Relaxed structures: Cu2GeO3

In Cu2GeO3, every Cu atom was replaced by Li, Ag or Au. Each began in the structure of Cu2GeO3, and the atoms and the lattice relaxed within its symmetry.

Cu2GeO3 (Imm2), unstable to distortion according to a learned potential, relaxed in PBEsol:
{"group": "Imm2", "cell": {"a": 3.009, "b": 10.834, "c": 4.319}, "sites": [["Cu", "4d", 0, 0.2813, 0.0137], ["Ge", "2a", 0, 0, 0.9851], ["O", "2b", 0, 0.5, 0.7176], ["O", "4d", 0, 0.1359, 0.7561]]}

Cu2GeO3 (Imm2), unstable to distortion according to a learned potential, relaxed in HSE06 (doubtful: it relaxed to a cell whose proportions differ from the given one's by over 8%):
{"group": "Imm2", "cell": {"a": 3.012, "b": 10.719, "c": 4.615}, "sites": [["Cu", "4d", 0, 0.2823, 0.9762], ["Ge", "2a", 0, 0, 0.0272], ["O", "2b", 0, 0.5, 0.3161], ["O", "4d", 0, 0.1371, 0.231]]}

Li2GeO3 (Imm2), relaxed in PBEsol:
{"group": "Imm2", "cell": {"a": 3.013, "b": 9.467, "c": 4.42}, "sites": [["Ge", "2a", 0, 0, 0.0259], ["Li", "4d", 0, 0.3249, 0.9939], ["O", "2b", 0, 0.5, 0.282], ["O", "4d", 0, 0.1551, 0.231]]}

Li2GeO3 (Imm2), relaxed in HSE06:
{"group": "Imm2", "cell": {"a": 3.01, "b": 9.468, "c": 4.421}, "sites": [["Ge", "2a", 0, 0, 0.0259], ["Li", "4d", 0, 0.3236, 0.9917], ["O", "2b", 0, 0.5, 0.2881], ["O", "4d", 0, 0.1541, 0.2301]]}

Ag2GeO3 (Imm2), relaxed in PBEsol:
{"group": "Imm2", "cell": {"a": 3.014, "b": 11.551, "c": 4.846}, "sites": [["Ag", "4d", 0, 0.2917, 0.0117], ["Ge", "2a", 0, 0, 0.0099], ["O", "2b", 0, 0.5, 0.2963], ["O", "4d", 0, 0.1242, 0.2141]]}

Ag2GeO3 (Imm2), relaxed in HSE06 (doubtful: it relaxed to a cell whose proportions differ from the given one's by over 8%):
{"group": "Imm2", "cell": {"a": 3.039, "b": 11.04, "c": 5.384}, "sites": [["Ag", "4d", 0, 0.3057, 0.0002], ["Ge", "2a", 0, 0, 0.9763], ["O", "2b", 0, 0.5, 0.6641], ["O", "4d", 0, 0.1307, 0.8007]]}

Au2GeO3 (Imm2), unstable to distortion according to a learned potential, relaxed in PBEsol:
{"group": "Imm2", "cell": {"a": 2.957, "b": 12.284, "c": 4.873}, "sites": [["Au", "4d", 0, 0.2597, 0.9815], ["Ge", "2a", 0, 0, 0.0188], ["O", "2b", 0, 0.5, 0.312], ["O", "4d", 0, 0.1171, 0.232]]}

Au2GeO3 (Imm2), unstable to distortion according to a learned potential, relaxed in HSE06:
{"group": "Imm2", "cell": {"a": 2.987, "b": 11.999, "c": 5.204}, "sites": [["Au", "4d", 0, 0.2629, 0.9736], ["Ge", "2a", 0, 0, 0.03], ["O", "2b", 0, 0.5, 0.3439], ["O", "4d", 0, 0.1213, 0.2183]]}
